Relaxed structures: KScO2

In KScO2, one K atom in 7 was replaced by Rb or Eu. All runs used one cell of 28 atoms, in which the atoms and the lattice relaxed.

KScO2 (R-3m), relaxed in LDA (VASP):
{"group": "R-3m", "cell": {"a": 3.169, "c": 17.943}, "sites": [["K", "3a", 0, 0, 0], ["O", "6c", 0, 0, 0.2267], ["Sc", "3b", 0, 0, 0.5]]}

Rb substituting for K in KScO2 (R-3m), 1 in 7, relaxed in LDA (VASP):
{"group": "R-3", "cell": {"a": 8.397, "c": 18.092}, "sites": [["K", "18f", 0.0469, 0.2372, 0.6666], ["O", "6c", 0, 0, 0.2268], ["O", "18f", 0.047, 0.2374, 0.4399], ["O", "18f", 0.0478, 0.2399, 0.892], ["Rb", "3a", 0, 0, 0], ["Sc", "3b", 0, 0, 0.5], ["Sc", "18f", 0.0478, 0.2386, 0.1672]]}

Eu substituting for K in KScO2 (R-3m), 1 in 7, spin-polarized, relaxed in LDA (VASP):
{"group": "R-3", "cell": {"a": 8.411, "c": 17.605}, "sites": [["Eu", "3a", 0, 0, 0], ["K", "18f", 0.0416, 0.8119, 0.6667], ["O", "6c", 0, 0, 0.2255], ["O", "18f", 0.0466, 0.8146, 0.8989], ["O", "18f", 0.0486, 0.8087, 0.4402], ["Sc", "3b", 0, 0, 0.5], ["Sc", "18f", 0.0476, 0.809, 0.1661]]}
